Crystal record: La2Ni3Si2 (P21/c)

The starting structure is Crystallography Open Database 7245811.

Method
VASP relaxed the atoms and the lattice in PBE, with PBE PAW potentials (Si, Ni_pv, La), a 520 eV cutoff, Gaussian smearing of 0.1 eV and 4×4×2 k-points along the computed cell's own vectors. The spins are collinear and spin–orbit coupling is left out, so no moment has an orbital part. An atom's moment is the part within a sphere round it, so the atoms' moments needn't add up to the cell's.

Computing times, on virtual CPUs of a shared server
Method | k-points | Work | Runs | Total CPU time
PBE (VASP) | 4×4×2 | 1 cell of 28 atoms, relaxed | 4 | 15 h
A total includes any relaxation, mostly from another method's geometry, and further runs for band edges, spin states, other properties or references, whose cells and meshes can differ.

The PBE formation energy is against the pure elements, each relaxed by the same method, and has no fitted corrections. In a test on known compounds, such values lay typically 0.05 eV per atom from measured enthalpies, and over 0.18 in one case of ten. It doesn't show whether the crystal is stable against other compounds.

Structure
The crystal is monoclinic, P21/c (No. 14), with a = 6.840 Å, b = 6.261 Å, c = 12.169 Å, β = 91.4°. These and the sites are of the conventional cell, and the computed one has 28 atoms.

Element | Site | Position | Spin moment in PBE (μB)
Si | 4e | 0.0016, 0.3643, 0.3509 | 0.00
Si | 4e | 0.3729, 0.3328, 0.1047 | 0.00
Ni | 4e | 0.1577, 0.0965, 0.0190 | 0.00
Ni | 4e | 0.1612, 0.1569, 0.2222 | 0.00
Ni | 4e | 0.1617, 0.5517, 0.1997 | 0.00
La | 4e | 0.5027, 0.3400, 0.3593 | 0.00
La | 4e | 0.8315, 0.3634, 0.0872 | 0.00

Results
Net spin moment of the 28-atom cell: PBE gives 0.00 μB
Formation energy: PBE gives −0.699 eV/atom
Volume: PBE gives 18.61 Å³ per atom

In PBE the state given has no atom with a moment of 0.1 μB or more, and no gap or one of under 0.1 eV. Its spins started with sizes of 1.5 μB on Ni. The crystal was first relaxed from a start with parallel spins, and two other patterns of signs were then tried at that geometry. Both ended with much the same moments as the first. An order that wasn't tried may lie lower. The relaxation kept the symmetry of the atoms and their starting spins. Any distortions of under 0.02 Å were then averaged out.